Cubic Zr4Ni5Au3Sn4 from first principles

This crystal was modelled from ZrPd2Sn (Fm-3m) by replacing 37.5% of the Pd by Ag in an ordered pattern, then replacing Pd by Ni, then replacing Ag by Au.

r2SCAN: meta-GGA DFT (our DFT code), gave the structure
HSE06: hybrid DFT (our DFT code), at the r2SCAN geometry
PBEsol: plane-wave DFT (our DFT code), relaxed for itself

Computing times, on virtual CPUs of a shared AMD EPYC server
Method | k-points | One run
r2SCAN (our DFT code) | 5×5×5 | 77 s on 1 CPU
r2SCAN (GPAW) | 5×5×5 | not given
PBEsol (our DFT code) | 5×5×5 | 50 s on 1 CPU
r2SCAN+rVV10 (our DFT code) | 5×5×5 | 67 s on 1 CPU
HSE06 (our DFT code) | 5×5×5 | 98 s on 8 CPUs
One run is the wall time to compute the 16-atom cell from scratch, at fixed geometry with those k-points, plus any analysis of its bands, orbitals and charges, which differs between methods.

The properties listed below are for a state with no moment on Ni. HSE06 tends to make a metal's bands too wide and its moments too large, so a GGA is often nearer to measurement. The density of states is a broadened average over interpolated bands, and can be 20% or more from the value at the Fermi level itself.

data_Zr4Ni5Au3Sn4
_symmetry_space_group_name_H-M 'P-43m'
_symmetry_Int_Tables_number 215
_cell_length_a 6.492
_cell_length_b 6.492
_cell_length_c 6.492
_cell_angle_alpha 90
_cell_angle_beta 90
_cell_angle_gamma 90
loop_
_atom_site_label
_atom_site_fract_x
_atom_site_fract_y
_atom_site_fract_z
Zr1 0.243 0.243 0.757
Ni1 0 0 0.5
Ni2 0.5 0.5 0.5
Au1 0 0.5 0.5
Ni3 0 0 0
Sn1 0.2415 0.2415 0.2415

Property | Method and value
Formation energy (eV/atom) | r2SCAN gives −0.381, PBEsol gives −0.436
Volume per atom (Å³) | r2SCAN gives 17.10, PBEsol gives 16.78
Density of states within 0.4 eV of E_F (states/eV per atom) | r2SCAN gives 0.35, HSE06 gives 0.26, PBEsol gives 0.39
Highest phonon at Γ (cm⁻¹) | PBEsol gives 206

It has no band gap in r2SCAN, and the states at the Fermi level are mainly Zr d and Ni d. It has none in HSE06 either. With 6×6×6 k-points in place of 5×5×5, r2SCAN gives a density of states within 0.4 eV of E_F of 0.32 states/eV per atom. VdW-DF2 in the program VASP disagrees on the volume per atom, giving 19.07 Å³.

At 0 K, PBEsol finds it unstable, with imaginary vibration at the zone centre (down to 54i cm⁻¹).